Computed properties of MnFe3Co3Pt (Pmm2)

This crystal was built from MnFe6Ni (Pmm2; itself made from Fe by substitution) by replacing Ni by Pt, then making a 1 + 1 superlattice of Fe and Co (100) planes (on the ordered crystal's own axes).

Method
The geometry is from PBEsol (VASP, 500 eV cutoff) under symmetry constraints. Single-point runs followed with r2SCAN (GPAW) and MGGAC (VASP). Values from the machine-learned potential MACE-MPA-0 follow a separate relaxation.

Computing times, on virtual CPUs of a shared AMD EPYC server
Method | k-points | One run
PBEsol (VASP) | 13×9×5 | not given
r2SCAN (GPAW) | 13×9×5 | 17 min on 8 CPUs
MGGAC (VASP) | 13×9×5 | not given
MACE-MPA-0 | n/a | under 1 s on 1 CPU
PBEsol+DMFT (w2dynamics) | 12×8×4 | not given
One run is the wall time to compute the 8-atom cell from scratch, at fixed geometry with those k-points, plus any analysis of its bands, orbitals and charges, which differs between methods. DMFT's k-points and times are for primitive cells, which can have fewer atoms, and one run covers its bands and all the iterations of its loop.

The formation energy's elemental references include antiferromagnetic fcc Mn. MGGAC is a meta-GGA whose exchange comes from a model hole and depends on the kinetic energy density alone. The density of states is a broadened average over interpolated bands, and can be 20% or more from the value at the Fermi level itself. The spins were started parallel, and another order may lie lower.

Structure
Orthorhombic, Pmm2 (No. 25), with a = 2.799 Å, b = 4.080 Å, c = 8.132 Å
Mn 1b (0, 1/2, 0.236)
Co 1a (0, 0, 0.001), 1a (0, 0, 0.515), 1b (0, 1/2, 0.763)
Fe 1c (1/2, 0, 0.753), 1c (1/2, 0, 0.247), 1d (1/2, 1/2, 0.994)
Pt 1d (1/2, 1/2, 0.491)

Properties
Property | Method and value
Formation energy (eV/atom) | PBEsol gives 0.041, MACE-MPA-0 gives 0.012
Spin moment per atom (μB) | PBEsol gives 1.94, r2SCAN gives 2.17, MGGAC gives 2.23
Volume per atom (Å³) | PBEsol gives 11.61, MACE-MPA-0 gives 12.29
Bulk modulus (GPa) | MACE-MPA-0 gives 174
Density of states within 0.4 eV of E_F (states/eV per atom) | PBEsol gives 1.00, r2SCAN gives 0.60, MGGAC gives 0.55

It has no band gap in PBEsol, and the states at the Fermi level are mainly Co d, Fe d and Mn d. Dynamical mean-field theory (PBEsol+DMFT in w2dynamics; U = 7.3 eV and J = 0.88 eV on Co d; U = 6.6 eV and J = 0.82 eV on Fe d; U = 6 eV and J = 0.76 eV on Mn d) describes the paramagnet at 600 K. Such results depend on U and J. The paramagnet is a bad metal, in which d electrons of Mn and Fe scatter too strongly to form quasiparticles, so it has no mass enhancement. It has unscreened d moments of up to 2.8 μB.

Stability
At 0 K, MACE-MPA-0 finds it unstable, with imaginary vibration in a supercell of 64 atoms (down to 38i cm⁻¹). In PBEsol it is unstable against its elements.